Relaxed structures: CsPbBr3

In CsPbBr3, every Br atom was replaced by Cl or I. Each began in the structure of CsPbBr3, and the atoms and the lattice relaxed within its symmetry.

CsPbCl3 (Pnma), held on the lattice of CsPbBr3, relaxed in PBEsol (Quantum ESPRESSO):
{"group": "Pnma", "cell": {"a": 9.684, "b": 4.546, "c": 16.654}, "sites": [["Cl", "4c", 0.0093, 0.25, 0.8983], ["Cl", "4c", 0.1678, 0.25, 0.4966], ["Cl", "4c", 0.2104, 0.75, 0.7052], ["Cs", "4c", 0.0712, 0.75, 0.3213], ["Pb", "4c", 0.1709, 0.25, 0.0552]]}
